Relaxed structures: NiPS3

One point defect at a time was put into NiPS3: P vacancy; S-on-Ni antisite. The perfect cell has 30 atoms. Its lattice was held, and the atoms relaxed.

A neutral P vacancy in NiPS3 (C2/m), 30-atom cell, spin-polarized, relaxed in PBE+D3(BJ) (VASP):
29
Lattice="0.9762 -4.9802 6.1633 0.9762 4.9802 6.1633 -7.6461 0 6.153" pbc="T T T"
S 0.097 -0.058 4.678
S 0.083 -3.347 4.901
S -5.778 -0.039 4.898
S 0.01 3.382 4.908
P -1.893 0.002 5.145
P -1.884 0 7.331
S -0.918 -1.755 7.713
S -3.896 0.035 7.694
S -0.857 1.715 7.726
S -4.776 -1.755 10.692
S -1.798 0.035 10.71
S -4.837 1.715 10.68
S -1.869 -3.228 10.853
S -1.966 3.287 10.852
P -3.809 0 11.074
Ni -3.825 -3.332 12.283
Ni -6.671 -1.707 12.279
Ni -0.884 -1.635 12.285
Ni -0.893 1.649 12.285
Ni -6.67 1.69 12.279
Ni -3.834 3.347 12.283
P -3.801 0.002 13.26
S -5.778 -3.347 13.503
S 0.084 -0.039 13.506
S -5.704 3.383 13.497
S -2.752 -1.694 13.716
S -5.791 -0.057 13.727
S -2.848 1.752 13.715
P -5.694 0 18.442

A neutral S-on-Ni antisite in NiPS3 (C2/m), 30-atom cell, spin-polarized, relaxed in PBE+D3(BJ) (VASP):
30
Lattice="0.9762 -4.9802 6.1633 0.9762 4.9802 6.1633 -7.6461 0 6.153" pbc="T T T"
P 0.03 0.012 1.093
S -0.007 0.047 4.631
S -0.05 -3.237 4.66
S -0.041 3.287 4.655
P -1.961 -0.003 5.18
Ni 0.97 -1.638 6.124
Ni 0.933 1.678 6.134
Ni -4.764 -1.656 6.24
P -1.889 -0.066 7.366
S -0.809 -1.783 7.628
S -3.75 3.18 7.626
S -0.897 1.699 7.709
S -3.733 -0.371 8.052
S -5.124 -1.398 10.487
S -4.705 4.94 10.742
S -1.838 0.028 10.824
S -1.963 -3.167 10.87
S -4.798 1.852 10.873
S -1.975 3.27 10.876
P -3.886 0.038 11.128
S -3.602 -3.188 12.33
Ni -0.861 -1.609 12.344
Ni -0.945 1.641 12.359
P -3.85 -0.029 13.315
S -5.821 -0.015 13.792
S -5.697 3.23 13.806
S -5.711 -3.243 13.91
S -0.03 0.003 13.853
S -2.82 1.632 13.869
P -5.693 0.037 17.395
